Cr2CuAgSbS6 (C2)

Cr2CuAgSbS6 was derived from Cr2Ag2SbS6 (C2/m) by replacing 50% of the Ag by Cu in an ordered pattern.

How was it computed?
Structure relaxed by r2SCAN in our DFT code. Relaxed separately: the hybrid HSE06 (VASP).

Computing times, on virtual CPUs of a shared AMD EPYC server
Method | k-points | One run
r2SCAN (our DFT code) | 5×5×4 | 3.7 min on 1 CPU
r2SCAN+rVV10 (our DFT code) | 5×5×4 | 78 s on 2 CPUs
HLE17 (VASP) | 5×5×4 | not given
M05-2X (VASP) | 3×3×2 | not given
HSE06 (VASP) | 3×3×2 | not given
PBEsol+DMFT (w2dynamics) | 6×6×4 | not given
One run is the wall time to compute the 11-atom cell from scratch, at fixed geometry with those k-points, plus any analysis of its bands, orbitals and charges, which differs between methods. Semilocal runs correct the energies, forces and stresses of HSE06 (VASP) for a coarse k-mesh, and a single run's time leaves them out. DMFT's k-points and times are for primitive cells, which can have fewer atoms, and one run covers its bands and all the iterations of its loop.

Spin-orbit coupling is left out of the properties listed below, though the crystal holds Sb. The formation energy's elemental references include the S8 molecule. The HSE06 k-mesh is coarse, which can put its gap about 0.05 eV off. Bulk Cr2CuAgSbS6 was computed with parallel spins. At its relaxed geometry under PBEsol, the lower of two antiparallel starts ends within 15 meV per magnetic atom, so the true order is left open.

Where are the atoms?
data_Cr2CuAgSbS6
_symmetry_space_group_name_H-M 'C2'
_symmetry_Int_Tables_number 5
_cell_length_a 6.311
_cell_length_b 10.882
_cell_length_c 7.374
_cell_angle_alpha 90
_cell_angle_beta 106.44
_cell_angle_gamma 90
loop_
_atom_site_label
_atom_site_fract_x
_atom_site_fract_y
_atom_site_fract_z
S1 0.084 0.5003 0.3126
S2 0.1169 0.1802 0.3044
S3 0.1235 0.8198 0.3259
Cr1 0 0.3405 0.5
Cr2 0 0.6599 0.5
Cu1 0 0.175 0
Ag1 0 0.822 0
Sb1 0 0.002 0.5

What is known of its stability?
At 0 K, PBEsol in our DFT code finds no imaginary vibration at the zone centre, though the machine-learned potential MACE-MPA-0 finds it unstable, with imaginary vibration at the zone centre (down to 25i cm⁻¹). Its r2SCAN energy of mixing from Cr2Ag2SbS6 and Cr2Cu2SbS6 in the C2/m structure is +9 meV/atom.

What does the calculation predict?
Property | Method and value
Band gap (eV) | r2SCAN gives 0.35, HSE06 gives 0.62
Formation energy (eV/atom) | r2SCAN gives −0.587, HSE06 gives −0.565
Spin moment per atom (μB) | r2SCAN gives 0.45, HSE06 gives 0.45
Volume per atom (Å³) | r2SCAN gives 22.08, HSE06 gives 22.14

M05-2X typically makes a semiconductor's gap 2.1 eV too wide. The hybrid M05-2X in the program VASP disagrees on the band gap, giving 2.35 eV. The machine-learned potential MACE-MPA-0 disagrees on the formation energy, giving −0.395 eV/atom. Dynamical mean-field theory (PBEsol+DMFT in w2dynamics; U = 4.5 eV and J = 0.7 eV on Cr d; a static U of 3 eV on S p and 2 eV on Sb p) describes the paramagnet at 600 K. Such results depend on U and J, and some true Mott insulators stay metals. The paramagnet is a bad metal, in which d electrons of Cr scatter too strongly to form quasiparticles, so it has no mass enhancement. It has unscreened d moments of up to 2.9 μB.